Relaxed structures: BaRh2AsP

One point defect at a time was put into BaRh2AsP: P-on-As antisite; Ba vacancy. The perfect cell has 25 atoms. Its lattice was held, and the atoms relaxed.

BaRh2AsP (I4mm), relaxed in PBEsol (VASP):
{"group": "I4mm", "cell": {"a": 3.956, "c": 12.722}, "sites": [["As", "2a", 0, 0, 0.6415], ["Ba", "2a", 0, 0, 0.9947], ["P", "2a", 0, 0, 0.3513], ["Rh", "4b", 0, 0.5, 0.2562]]}

A neutral P-on-As antisite in BaRh2AsP (I4mm), 25-atom cell, relaxed in PBEsol (VASP):
{"group": "I4", "cell": {"a": 8.846, "c": 12.722}, "sites": [["As", "8c", 0.0986, 0.3001, 0.0596], ["Ba", "2a", 0, 0, 0.2064], ["Ba", "8c", 0.0974, 0.295, 0.7036], ["P", "2a", 0, 0, 0.5453], ["P", "2a", 0, 0, 0.8499], ["P", "8c", 0.0999, 0.2994, 0.3489], ["Rh", "4b", 0, 0.5, 0.4435], ["Rh", "8c", 0.099, 0.8012, 0.4466], ["Rh", "8c", 0.1011, 0.7999, 0.9442]]}

A neutral Ba vacancy in BaRh2AsP (I4mm), 25-atom cell, relaxed in PBEsol (VASP):
{"group": "I4", "cell": {"a": 8.846, "c": 12.722}, "sites": [["As", "2a", 0, 0, 0.3643], ["As", "8c", 0.1003, 0.2989, 0.856], ["Ba", "8c", 0.1191, 0.3089, 0.5048], ["P", "2a", 0, 0, 0.6429], ["P", "8c", 0.0996, 0.3001, 0.1513], ["Rh", "4b", 0, 0.5, 0.2449], ["Rh", "8c", 0.0988, 0.8009, 0.7418], ["Rh", "8c", 0.0996, 0.8015, 0.2456]]}
